Relaxed structures: InGaSb2

In InGaSb2, one In atom in 8 (site 2 of 2) was replaced by Al or Hg. All runs used one cell of 32 atoms, in which the atoms and the lattice relaxed.

InGaSb2 (Pmn21), relaxed in r2SCAN:
{"group": "Pmn2_1", "cell": {"a": 4.483, "b": 18.013, "c": 6.318}, "sites": [["Ga", "2a", 0, 0.6923, 0.9984], ["Ga", "2a", 0, 0.9395, 0.0029], ["In", "2a", 0, 0.1829, 0.0016], ["In", "2a", 0, 0.436, 0.9988], ["Sb", "2a", 0, 0.0554, 0.2664], ["Sb", "2a", 0, 0.3099, 0.2664], ["Sb", "2a", 0, 0.5699, 0.2334], ["Sb", "2a", 0, 0.8152, 0.232]]}

InGaSb2 (Pmn21), relaxed in PBEsol:
{"group": "Pmn2_1", "cell": {"a": 4.457, "b": 18.003, "c": 6.293}, "sites": [["Ga", "2a", 0, 0.6925, 0.999], ["Ga", "2a", 0, 0.9395, 0.0024], ["In", "2a", 0, 0.1828, 0.0025], ["In", "2a", 0, 0.4362, 0.0005], ["Sb", "2a", 0, 0.0554, 0.2655], ["Sb", "2a", 0, 0.3099, 0.2656], ["Sb", "2a", 0, 0.5699, 0.2328], ["Sb", "2a", 0, 0.8154, 0.2316]]}

InGaSb2 (Pmn21), relaxed in r2SCAN50:
{"group": "Pmn2_1", "cell": {"a": 4.414, "b": 17.7, "c": 6.281}, "sites": [["Ga", "2a", 0, 0.692, 0.9989], ["Ga", "2a", 0, 0.9397, 0.0026], ["In", "2a", 0, 0.1834, 0.0015], ["In", "2a", 0, 0.4362, 0.9995], ["Sb", "2a", 0, 0.056, 0.2648], ["Sb", "2a", 0, 0.3101, 0.2653], ["Sb", "2a", 0, 0.5696, 0.2347], ["Sb", "2a", 0, 0.8152, 0.2327]]}

InGaSb2 (Pmn21), relaxed in HSE06:
{"group": "Pmn2_1", "cell": {"a": 4.476, "b": 17.934, "c": 6.354}, "sites": [["Ga", "2a", 0, 0.6919, 0.9988], ["Ga", "2a", 0, 0.9395, 0.0025], ["In", "2a", 0, 0.1832, 0.0013], ["In", "2a", 0, 0.4359, 0.999], ["Sb", "2a", 0, 0.0558, 0.2652], ["Sb", "2a", 0, 0.31, 0.2657], ["Sb", "2a", 0, 0.5694, 0.2346], ["Sb", "2a", 0, 0.8152, 0.2329]]}

Al substituting for In (site 2 of 2) in InGaSb2 (Pmn21), 1 in 8, relaxed in r2SCAN:
32
Lattice="-4.4664 0 -6.2891 4.4664 0 -6.2891 0 -17.9642 0" pbc="T T T"
In 0.005 -10.119 -12.568
Ga 0 -5.488 -12.576
Ga -2.233 -12.438 -9.422
Ga 2.233 -12.438 -9.417
In -2.233 -7.828 -9.431
In 2.233 -7.767 -9.424
Sb -0.008 -16.988 -7.952
Sb -0.003 -12.395 -7.955
Sb 0.085 -3.319 -7.833
Sb -0.008 -7.706 -7.746
In -0.004 -14.688 -6.296
In -0.005 -10.119 -6.279
Ga 0 -5.488 -6.287
Ga -0.001 -1.126 -6.312
Sb 2.233 -5.562 -4.826
Sb -2.233 -5.447 -4.784
Sb -2.233 -1.114 -4.777
Sb 2.233 -1.002 -4.827
Sb -2.233 -14.676 -4.586
Sb 2.233 -14.651 -4.6
Sb -2.233 -10.207 -4.59
Sb 2.233 -10.237 -4.611
Ga -2.233 -16.938 -3.157
Ga 2.233 -16.888 -3.164
Al -2.233 -3.289 -3.162
In 2.233 -3.286 -3.155
Sb 0.008 -16.988 -1.663
Sb 0.003 -12.395 -1.665
Sb 0.008 -7.706 -1.457
Sb -0.085 -3.319 -1.544
In 0.004 -14.688 -0.007
Ga 0.001 -1.126 -0.023

Al substituting for In (site 2 of 2) in InGaSb2 (Pmn21), 1 in 8, relaxed in PBEsol:
32
Lattice="-4.4417 0 -6.2658 4.4417 0 -6.2658 0 -17.9513 -0.0001" pbc="T T T"
Ga -2.221 -12.433 -9.392
Ga 2.221 -12.432 -9.39
Sb -0.007 -16.978 -7.918
Sb -0.002 -12.387 -7.921
Sb 0.083 -3.315 -7.801
Sb -0.008 -7.699 -7.714
In -0.003 -14.681 -6.279
In -4.437 -10.109 -6.268
In -0.005 -10.109 -6.268
Ga -4.441 -5.481 -6.265
Ga -0.001 -5.481 -6.265
Ga -0.002 -1.126 -6.284
Sb 2.221 -5.556 -4.804
Sb -2.221 -5.447 -4.764
Sb -2.221 -1.109 -4.757
Sb 2.221 -1.001 -4.804
Sb -2.221 -14.668 -4.566
Sb 2.221 -14.643 -4.578
Sb -2.221 -10.199 -4.569
Sb 2.221 -10.229 -4.588
Al -2.221 -3.285 -3.154
Ga -2.221 -16.926 -3.143
Ga 2.221 -16.877 -3.149
In -2.221 -7.762 -3.135
In 2.221 -7.822 -3.141
In 2.221 -3.281 -3.145
Sb 0.007 -16.978 -1.652
Sb 0.002 -12.387 -1.655
Sb -0.083 -3.315 -1.535
Sb 0.008 -7.699 -1.448
In 0.003 -14.681 -0.013
Ga 0.002 -1.126 -0.018

Al substituting for In (site 2 of 2) in InGaSb2 (Pmn21), 1 in 8, relaxed in r2SCAN50:
32
Lattice="-4.402 -0.0001 -6.2533 4.402 -0.0001 -6.2533 0 -17.6459 -0.0002" pbc="T T T"
In 0.002 -9.944 -12.501
Ga -2.201 -12.208 -9.37
Ga 2.201 -12.208 -9.368
In -2.201 -7.687 -9.376
Sb -0.006 -16.681 -7.899
Sb -0.003 -12.177 -7.904
Sb 0.076 -3.264 -7.784
Sb -0.004 -7.579 -7.712
In -0.002 -14.423 -6.259
Ga 0.002 -5.403 -6.251
Ga 4.4 -5.403 -6.251
Ga 0 -1.104 -6.272
In -0.002 -9.944 -6.248
Sb 2.201 -5.463 -4.79
Sb -2.201 -5.357 -4.757
Sb 2.201 -0.99 -4.788
Sb -2.201 -1.092 -4.747
Sb -2.201 -14.407 -4.569
Sb 2.201 -14.387 -4.577
Sb -2.201 -10.023 -4.58
Sb 2.201 -10.046 -4.59
Ga -2.201 -16.629 -3.141
Ga 2.201 -16.586 -3.141
In -2.201 -7.635 -3.128
Al -2.201 -3.235 -3.14
In 2.201 -3.232 -3.134
Sb 0.003 -12.177 -1.651
Sb 0.006 -16.681 -1.646
Sb 0.004 -7.579 -1.458
Sb -0.076 -3.264 -1.531
In 0.002 -14.422 -0.006
Ga 0 -1.104 -0.019

Al substituting for In (site 2 of 2) in InGaSb2 (Pmn21), 1 in 8, relaxed in HSE06:
32
Lattice="-4.4615 0 -6.3244 4.4615 0 -6.3244 0 -17.8802 -0.0001" pbc="T T T"
In 0.004 -10.074 -12.64
Ga -2.231 -12.373 -9.476
Ga 2.231 -12.373 -9.473
In -2.231 -7.789 -9.483
In 2.231 -7.732 -9.482
Sb -0.007 -16.903 -7.991
Sb -0.003 -12.338 -7.996
Sb 0.082 -3.305 -7.88
Sb -0.006 -7.677 -7.797
In -0.003 -14.614 -6.329
In -0.004 -10.074 -6.315
Ga 0.001 -5.469 -6.323
Ga 4.461 -5.469 -6.323
Ga 0 -1.121 -6.344
Sb 2.231 -5.536 -4.849
Sb -2.231 -5.422 -4.81
Sb -2.231 -1.115 -4.801
Sb 2.231 -1.004 -4.846
Sb -2.231 -14.604 -4.619
Sb 2.231 -14.581 -4.63
Sb -2.231 -10.155 -4.626
Sb 2.231 -10.181 -4.642
Ga -2.231 -16.857 -3.175
Ga 2.231 -16.809 -3.177
Al -2.231 -3.278 -3.176
In 2.231 -3.276 -3.171
Sb 0.007 -16.903 -1.666
Sb 0.003 -12.338 -1.671
Sb -0.082 -3.305 -1.556
Sb 0.006 -7.677 -1.472
In 0.003 -14.614 -0.004
Ga 0 -1.121 -0.02

Hg substituting for In (site 2 of 2) in InGaSb2 (Pmn21), 1 in 8, relaxed in r2SCAN:
32
Lattice="-4.4608 0.0011 -6.3259 4.4608 0.0011 -6.3259 0 -18.0052 0.0031" pbc="T T T"
In -2.23 -7.828 -9.482
In -2.23 -3.29 -9.45
Sb 0.008 -17.025 -8.01
Sb 0.001 -12.427 -8.009
Sb 0.011 -7.73 -7.799
Sb 0.04 -3.328 -7.79
In 0.002 -14.729 -6.35
In 0.003 -10.141 -6.34
Ga -4.437 -5.518 -6.298
Ga -0.024 -5.518 -6.298
Ga -4.442 -1.112 -6.331
Ga -0.019 -1.112 -6.331
Sb 2.23 -5.562 -4.841
Sb -2.23 -5.545 -4.813
Sb -2.23 -1.014 -4.827
Sb 2.23 -1.015 -4.842
Sb -2.23 -14.675 -4.635
Sb 2.23 -14.691 -4.627
Sb -2.23 -10.262 -4.642
Sb 2.23 -10.252 -4.632
Ga -2.23 -16.925 -3.199
Ga 2.23 -16.937 -3.172
Ga -2.23 -12.465 -3.168
Ga 2.23 -12.468 -3.168
In -2.23 -7.834 -3.19
Hg -2.23 -3.267 -3.189
Sb -0.008 -17.026 -1.684
Sb -0.001 -12.428 -1.683
Sb -0.011 -7.731 -1.473
Sb -0.04 -3.329 -1.464
In -0.002 -14.73 -0.024
In -0.003 -10.142 -0.014

Hg substituting for In (site 2 of 2) in InGaSb2 (Pmn21), 1 in 8, relaxed in PBEsol:
32
Lattice="-4.4515 0.0003 -6.2784 4.4515 0.0003 -6.2784 0 -17.9873 0.0008" pbc="T T T"
In -2.226 -7.825 -9.414
In -2.226 -3.287 -9.385
Sb 0.008 -17.01 -7.948
Sb 0.001 -12.414 -7.947
Sb 0.012 -7.723 -7.742
Sb 0.044 -3.326 -7.737
In 0.004 -14.714 -6.306
In 0.005 -10.129 -6.297
Ga -4.43 -5.514 -6.253
Ga -0.021 -5.514 -6.253
Ga -4.434 -1.115 -6.282
Ga -0.017 -1.115 -6.282
Sb 2.226 -5.557 -4.805
Sb -2.226 -5.535 -4.771
Sb -2.226 -1.019 -4.782
Sb 2.226 -1.014 -4.804
Sb -2.226 -14.66 -4.603
Sb 2.226 -14.677 -4.592
Sb -2.226 -10.252 -4.61
Sb 2.226 -10.241 -4.596
Ga -2.226 -16.904 -3.175
In -2.226 -7.833 -3.172
Hg -2.226 -3.267 -3.171
Ga 2.226 -16.918 -3.146
Ga -2.226 -12.454 -3.143
Ga 2.226 -12.457 -3.144
Sb -0.008 -17.01 -1.67
Sb -0.001 -12.414 -1.669
Sb -0.012 -7.723 -1.464
Sb -0.044 -3.326 -1.459
In -0.004 -14.715 -0.028
In -0.005 -10.13 -0.018

Hg substituting for In (site 2 of 2) in InGaSb2 (Pmn21), 1 in 8, relaxed in HSE06:
32
Lattice="-4.4488 -0.002 -6.3603 4.4488 -0.002 -6.3603 0 -17.9704 -0.0058" pbc="T T T"
In -2.224 -7.829 -9.537
In -2.224 -3.295 -9.527
Sb 0.008 -16.982 -8.052
Sb 0.002 -12.403 -8.054
Sb 0.011 -7.729 -7.852
Sb 0.036 -3.324 -7.821
In 0.001 -14.691 -6.389
In 0.001 -10.13 -6.378
Ga -4.429 -1.101 -6.368
Ga -0.02 -1.101 -6.368
Ga -4.427 -5.53 -6.345
Ga -0.022 -5.53 -6.345
Sb 2.224 -5.564 -4.864
Sb 2.224 -1.01 -4.859
Sb -2.224 -5.547 -4.837
Sb -2.224 -1.017 -4.839
Sb 2.224 -14.658 -4.662
Sb -2.224 -14.647 -4.668
Sb -2.224 -10.239 -4.677
Sb 2.224 -10.23 -4.67
Ga -2.224 -16.89 -3.225
Ga 2.224 -16.896 -3.198
Ga -2.224 -12.438 -3.194
Ga 2.224 -12.439 -3.191
In -2.224 -7.83 -3.211
Hg -2.224 -3.281 -3.224
Sb -0.008 -16.98 -1.692
Sb -0.002 -12.401 -1.694
Sb -0.011 -7.727 -1.492
Sb -0.036 -3.322 -1.461
In -0.001 -14.689 -0.029
In -0.001 -10.128 -0.017
